Crystal record: Pb6HgSe3Te4 (R3m)

Pb6HgSe3Te4 was derived from Cd6HgSe3Te4 (R3m; itself made from CdTe by substitution) by replacing Cd by Pb.

Structure relaxed by r2SCAN in our DFT code. Relaxed separately: the hybrid HSE06 (our DFT code) and PBEsol (our DFT code).

Computing times, on virtual CPUs of a shared AMD EPYC server
Method | k-points | One run
r2SCAN (our DFT code) | 6×6×6 | 2.6 min on 2 CPUs
PBEsol (our DFT code) | 6×6×6 | 98 s on 2 CPUs
r2SCAN+SOC (our DFT code) | 6×6×6 | 2.2 min on 8 CPUs
TASK (VASP) | 6×6×6 | not given
HISS (our DFT code) | 4×4×4 | 1.7 min on 8 CPUs
HSE06 (our DFT code) | 4×4×4 | 1.8 min on 8 CPUs
One run is the wall time to compute the 14-atom cell from scratch, at fixed geometry with those k-points, plus any analysis of its bands, orbitals and charges, which differs between methods. Semilocal runs correct the energies, forces and stresses of HISS (our DFT code) and HSE06 (our DFT code) for a coarse k-mesh, and a single run's time leaves them out.

The cell's proportions changed by 28% as it relaxed. A machine-learned potential finds that this structure, once disturbed, distorts and gains at least 117 meV per atom. Spin-orbit coupling is left out of the properties listed below, though the crystal holds Hg, Pb and Te. The HSE06 k-mesh is coarse, which can put its gap about 0.1 eV off.

The crystal is trigonal (R3m). Its primitive cell in extended XYZ format, in Å:
14
Lattice="4.4707 0 0 -2.2353 -3.8717 0 0 2.5812 -33.5283" pbc="T T T"
Se 0 0 -3.046
Se 0 0 -18.06
Se 0 0 -31.945
Pb 2.235 -1.291 -33.244
Pb 2.235 -1.291 -4.373
Pb 0 -2.581 -9.513
Pb 0 0 -14.696
Pb 2.235 -1.291 -19.383
Pb 2.235 1.291 -24.525
Te 2.235 -1.291 -7.885
Te 0 -2.581 -13.064
Te 2.235 -1.291 -22.889
Te 2.235 1.291 -28.12
Hg 0 0 -29.102

Band gap (eV): r2SCAN gives 0.35, HSE06 gives 0.74, PBEsol gives 0.21
Formation energy (eV/atom): r2SCAN gives −0.350, HSE06 gives −0.332, PBEsol gives −0.195
Volume per atom (Å³): r2SCAN gives 41.45, HSE06 gives 41.75, PBEsol gives 39.87
Harmonic-mean electron mass (m_e): r2SCAN gives 0.661, HSE06 gives 0.654
Harmonic-mean hole mass (m_e): r2SCAN gives 0.22, HSE06 gives 0.24

In r2SCAN the gap is indirect; the valence edge is mainly Te p. TASK in the program VASP disagrees on the band gap, giving 0.99 eV.

At 0 K, r2SCAN finds a vibration that is very soft or unstable.